Relaxed structures: Pd3V2S8

Sheets with different numbers of (0001) layers were taken from layered Pd3V2S8, stacked as in the bulk. Indices refer to the conventional cell of the ordered crystal (P-3m1). Each sheet stands free in vacuum, and its atoms and in-plane lattice relaxed.

Pd3V2S8 (P-3m1), relaxed in r2SCAN+D3(BJ)-ATM (our DFT code):
{"group": "P-3m1", "cell": {"a": 7.248, "c": 6.412}, "sites": [["Pd", "3e", 0, 0.5, 0], ["S", "2d", "1/3", "2/3", 0.6266], ["S", "6i", 0.172, 0.3441, 0.1826], ["V", "2d", "1/3", "2/3", 0.3087]]}

A sheet of Pd3V2S8 (P-3m1), 1 layer, relaxed in HSE06+D3 (VASP):
13
Lattice="7.1041 0 0 -3.5521 6.1524 0 0 0 21.1089" pbc="T T F"
S 3.552 2.051 6.548
V 3.552 2.051 8.544
S 1.813 1.047 9.369
S 5.291 1.047 9.369
S 3.552 4.059 9.369
Pd 3.552 0 10.554
Pd -1.776 3.076 10.554
Pd 1.776 3.076 10.554
S 0 2.093 11.739
S -1.739 5.106 11.739
S 1.739 5.106 11.739
V 0 4.102 12.565
S 0 4.102 14.561

A sheet of Pd3V2S8 (P-3m1), 1 layer, relaxed in rVV10 (our DFT code):
13
Lattice="7.1599 0 0 -3.58 6.2007 0 0 0 21.1089" pbc="T T F"
S 3.58 2.067 6.467
V 3.58 2.067 8.505
S 1.802 1.041 9.322
S 5.358 1.041 9.322
S 3.58 4.119 9.322
Pd 3.58 0 10.554
Pd -1.79 3.1 10.554
Pd 1.79 3.1 10.554
S 0 2.081 11.787
S -1.778 5.16 11.787
S 1.778 5.16 11.787
V 0 4.134 12.604
S 0 4.134 14.642

A sheet of Pd3V2S8 (P-3m1), 1 layer, relaxed in r2SCAN+D3(BJ) (our DFT code):
13
Lattice="7.0688 0 0 -3.5344 6.1218 0 0 0 21.1089" pbc="T T F"
S 3.534 2.041 6.507
V 3.534 2.041 8.523
S 1.784 1.03 9.349
S 5.284 1.03 9.349
S 3.534 4.061 9.349
Pd 3.534 0 10.554
Pd -1.767 3.061 10.554
Pd 1.767 3.061 10.554
S 0 2.061 11.76
S -1.75 5.092 11.76
S 1.75 5.092 11.76
V 0 4.081 12.586
S 0 4.081 14.602

A sheet of Pd3V2S8 (P-3m1), 1 layer, relaxed in r2SCAN+D3(BJ)-ATM (our DFT code):
13
Lattice="7.0856 0 0 -3.5428 6.1363 0 0 0 21.1089" pbc="T T F"
S 3.543 2.045 6.512
V 3.543 2.045 8.529
S 1.792 1.035 9.354
S 5.293 1.035 9.354
S 3.543 4.067 9.354
Pd 3.543 0 10.554
Pd -1.771 3.068 10.554
Pd 1.771 3.068 10.554
S 0 2.069 11.755
S -1.751 5.102 11.755
S 1.751 5.102 11.755
V 0 4.091 12.58
S 0 4.091 14.597

A sheet of Pd3V2S8 (P-3m1), 2 layers, relaxed in HSE06+D3 (VASP):
26
Lattice="7.1463 0 0 -3.5731 6.1889 0 0 0 27.5113" pbc="T T F"
S 3.573 2.063 6.314
V 3.573 2.063 8.31
S 1.833 1.058 9.133
S 5.313 1.058 9.133
S 3.573 4.072 9.133
Pd 3.573 0.001 10.31
Pd 1.788 3.094 10.31
Pd 5.359 3.094 10.31
S 0 2.119 11.482
S -1.738 5.129 11.482
S 1.738 5.129 11.482
V 0 4.126 12.301
S 3.573 2.063 13.205
S 0 4.126 14.307
V 3.573 2.063 15.21
S 1.835 1.06 16.029
S 5.311 1.06 16.029
S 3.573 4.07 16.029
Pd -1.785 3.095 17.201
Pd 1.785 3.095 17.201
Pd 0 6.188 17.201
S 0 2.116 18.378
S -1.74 5.131 18.378
S 1.74 5.131 18.378
V 0 4.126 19.202
S 0 4.126 21.197

A sheet of Pd3V2S8 (P-3m1), 2 layers, relaxed in rVV10 (our DFT code):
26
Lattice="7.2271 0 0 -3.6135 6.2588 0 0 0 27.5113" pbc="T T F"
S 3.614 2.086 6.377
V 3.614 2.086 8.415
S 1.833 1.058 9.228
S 5.394 1.058 9.228
S 3.614 4.142 9.228
Pd 3.614 0.002 10.454
Pd 1.808 3.128 10.454
Pd 5.419 3.128 10.454
S 0 2.118 11.667
S -1.779 5.2 11.667
S 1.779 5.2 11.667
V 0 4.173 12.473
S 3.614 2.086 12.98
S 0 4.173 14.531
V 3.614 2.086 15.038
S 1.834 1.059 15.844
S 5.393 1.059 15.844
S 3.614 4.141 15.844
Pd -1.805 3.13 17.057
Pd 1.805 3.13 17.057
Pd 0 6.257 17.057
S 0 2.117 18.284
S -1.78 5.2 18.284
S 1.78 5.2 18.284
V 0 4.173 19.096
S 0 4.173 21.134

A sheet of Pd3V2S8 (P-3m1), 2 layers, relaxed in r2SCAN+D3(BJ) (our DFT code):
26
Lattice="7.1318 0 0 -3.5659 6.1763 0 0 0 27.5113" pbc="T T F"
S 3.566 2.059 6.447
V 3.566 2.059 8.463
S 1.814 1.047 9.285
S 5.318 1.047 9.285
S 3.566 4.082 9.285
Pd 3.566 0.003 10.485
Pd 1.786 3.087 10.485
Pd 5.346 3.087 10.485
S 0 2.097 11.67
S -1.75 5.128 11.67
S 1.75 5.128 11.67
V 0 4.118 12.485
S 3.566 2.059 12.991
S 0 4.118 14.521
V 3.566 2.059 15.027
S 1.816 1.048 15.841
S 5.316 1.048 15.841
S 3.566 4.08 15.841
Pd -1.78 3.09 17.027
Pd 1.78 3.09 17.027
Pd 0 6.173 17.027
S 0 2.094 18.226
S -1.752 5.129 18.226
S 1.752 5.129 18.226
V 0 4.118 19.048
S 0 4.118 21.064

A sheet of Pd3V2S8 (P-3m1), 2 layers, relaxed in r2SCAN+D3(BJ)-ATM (our DFT code):
26
Lattice="7.1519 0 0 -3.5759 6.1937 0 0 0 27.5113" pbc="T T F"
S 3.576 2.065 6.441
V 3.576 2.065 8.457
S 1.823 1.053 9.278
S 5.329 1.053 9.278
S 3.576 4.088 9.278
Pd 3.576 0.004 10.474
Pd 1.791 3.095 10.474
Pd 5.36 3.095 10.474
S 0 2.108 11.654
S -1.75 5.14 11.654
S 1.75 5.14 11.654
V 0 4.129 12.471
S 3.576 2.065 13.004
S 0 4.129 14.507
V 3.576 2.065 15.041
S 1.826 1.054 15.857
S 5.326 1.054 15.857
S 3.576 4.085 15.857
Pd -1.785 3.099 17.038
Pd 1.785 3.099 17.038
Pd 0 6.19 17.038
S 0 2.105 18.233
S -1.753 5.141 18.233
S 1.753 5.141 18.233
V 0 4.129 19.055
S 0 4.129 21.071

A sheet of Pd3V2S8 (P-3m1), 3 layers, relaxed in HSE06+D3 (VASP):
39
Lattice="7.1748 0 0 -3.5874 6.2135 0 0 0 33.9137" pbc="T T F"
S 3.587 2.071 6.123
V 3.587 2.071 8.119
S 1.846 1.066 8.94
S 5.328 1.066 8.94
S 3.587 4.082 8.94
Pd 3.587 0.002 10.112
Pd 1.795 3.106 10.112
Pd 5.38 3.106 10.112
S 0 2.135 11.276
S -1.739 5.146 11.276
S 1.739 5.146 11.276
V 0 4.142 12.092
S 3.587 2.071 12.967
S 0 4.142 14.1
V 3.587 2.071 14.973
S 1.849 1.067 15.789
S 5.326 1.067 15.789
S 3.587 4.079 15.789
Pd 3.587 0 16.957
Pd -1.794 3.107 16.957
Pd 1.794 3.107 16.957
S 0 2.135 18.125
S -1.739 5.146 18.125
S 1.739 5.146 18.125
V 0 4.142 18.941
S 3.587 2.071 19.814
S 0 4.142 20.946
V 3.587 2.071 21.821
S 1.849 1.067 22.638
S 5.326 1.067 22.638
S 3.587 4.079 22.638
Pd -1.792 3.108 23.802
Pd 1.792 3.108 23.802
Pd 0 6.212 23.802
S 0 2.132 24.974
S -1.741 5.148 24.974
S 1.741 5.148 24.974
V 0 4.142 25.795
S 0 4.142 27.791

A sheet of Pd3V2S8 (P-3m1), 3 layers, relaxed in rVV10 (our DFT code):
39
Lattice="7.2639 0 0 -3.6319 6.2907 0 0 0 33.9137" pbc="T T F"
S 3.632 2.097 6.35
V 3.632 2.097 8.388
S 1.85 1.068 9.197
S 5.414 1.068 9.197
S 3.632 4.154 9.197
Pd 3.632 0.001 10.415
Pd 1.817 3.145 10.415
Pd 5.447 3.145 10.415
S 0 2.138 11.621
S -1.78 5.222 11.621
S 1.78 5.222 11.621
V 0 4.194 12.426
S 3.632 2.097 12.885
S 0 4.194 14.485
V 3.632 2.097 14.942
S 1.85 1.068 15.742
S 5.414 1.068 15.742
S 3.632 4.154 15.742
Pd 3.632 0 16.957
Pd -1.816 3.145 16.957
Pd 1.816 3.145 16.957
S 0 2.136 18.172
S -1.782 5.222 18.172
S 1.782 5.222 18.172
V 0 4.194 18.971
S 3.632 2.097 19.428
S 0 4.194 21.029
V 3.632 2.097 21.488
S 1.852 1.069 22.293
S 5.412 1.069 22.293
S 3.632 4.153 22.293
Pd -1.815 3.146 23.498
Pd 1.815 3.146 23.498
Pd 0 6.29 23.498
S 0 2.137 24.717
S -1.782 5.222 24.717
S 1.782 5.222 24.717
V 0 4.194 25.526
S 0 4.194 27.564

A sheet of Pd3V2S8 (P-3m1), 3 layers, relaxed in r2SCAN+D3(BJ) (our DFT code):
39
Lattice="7.153 0 0 -3.5765 6.1946 0 0 0 33.9137" pbc="T T F"
S 3.576 2.065 6.427
V 3.576 2.065 8.443
S 1.823 1.053 9.263
S 5.33 1.053 9.263
S 3.576 4.089 9.263
Pd 3.576 0.003 10.458
Pd 1.791 3.096 10.458
Pd 5.362 3.096 10.458
S 0 2.108 11.64
S -1.751 5.141 11.64
S 1.751 5.141 11.64
V 0 4.13 12.454
S 3.576 2.065 12.921
S 0 4.13 14.492
V 3.576 2.065 14.956
S 1.825 1.054 15.767
S 5.328 1.054 15.767
S 3.576 4.087 15.767
Pd 3.576 0 16.957
Pd -1.788 3.097 16.957
Pd 1.788 3.097 16.957
S 0 2.107 18.147
S -1.751 5.141 18.147
S 1.751 5.141 18.147
V 0 4.13 18.958
S 3.576 2.065 19.422
S 0 4.13 20.993
V 3.576 2.065 21.459
S 1.826 1.054 22.274
S 5.327 1.054 22.274
S 3.576 4.086 22.274
Pd -1.786 3.099 23.455
Pd 1.786 3.099 23.455
Pd 0 6.192 23.455
S 0 2.106 24.651
S -1.753 5.142 24.651
S 1.753 5.142 24.651
V 0 4.13 25.471
S 0 4.13 27.487

A sheet of Pd3V2S8 (P-3m1), 3 layers, relaxed in r2SCAN+D3(BJ)-ATM (our DFT code):
39
Lattice="7.1828 0 0 -3.5914 6.2205 0 0 0 33.9137" pbc="T T F"
S 3.591 2.073 6.417
V 3.591 2.073 8.433
S 1.838 1.061 9.253
S 5.345 1.061 9.253
S 3.591 4.098 9.253
Pd 3.591 0.003 10.442
Pd 1.799 3.109 10.442
Pd 5.384 3.109 10.442
S 0 2.125 11.615
S -1.751 5.158 11.615
S 1.751 5.158 11.615
V 0 4.147 12.431
S 3.591 2.073 12.925
S 0 4.147 14.468
V 3.591 2.073 14.961
S 1.84 1.062 15.773
S 5.343 1.062 15.773
S 3.591 4.096 15.773
Pd 3.591 0 16.957
Pd -1.796 3.11 16.957
Pd 1.796 3.11 16.957
S 0 2.124 18.14
S -1.752 5.158 18.14
S 1.752 5.158 18.14
V 0 4.147 18.953
S 3.591 2.073 19.445
S 0 4.147 20.989
V 3.591 2.073 21.483
S 1.84 1.063 22.298
S 5.342 1.063 22.298
S 3.591 4.095 22.298
Pd -1.793 3.112 23.472
Pd 1.793 3.112 23.472
Pd 0 6.217 23.472
S 0 2.122 24.661
S -1.754 5.159 24.661
S 1.754 5.159 24.661
V 0 4.147 25.48
S 0 4.147 27.496
